Relaxed structures: YAlInN3

In YAlInN3, every Y atom was replaced by Ga or La. Each began in the structure of YAlInN3, and the atoms and the lattice relaxed within its symmetry.

GaAlInN3 (P3m1), relaxed in PBEsol (VASP):
{"group": "P3m1", "cell": {"a": 3.046, "c": 7.53}, "sites": [["Al", "1b", "1/3", "2/3", 0.3248], ["Ga", "1a", 0, 0, 0.0106], ["In", "1c", "2/3", "1/3", 0.6638], ["N", "1a", 0, 0, 0.4713], ["N", "1b", "1/3", "2/3", 0.8549], ["N", "1c", "2/3", "1/3", 0.1745]]}

LaAlInN3 (P3m1), held on the lattice of YAlInN3, relaxed in PBEsol (VASP):
{"group": "P3m1", "cell": {"a": 3.232, "c": 7.784}, "sites": [["Al", "1b", "1/3", "2/3", 0.3452], ["In", "1c", "2/3", "1/3", 0.6509], ["La", "1a", 0, 0, 0.0123], ["N", "1a", 0, 0, 0.4727], ["N", "1b", "1/3", "2/3", 0.8098], ["N", "1c", "2/3", "1/3", 0.209]]}
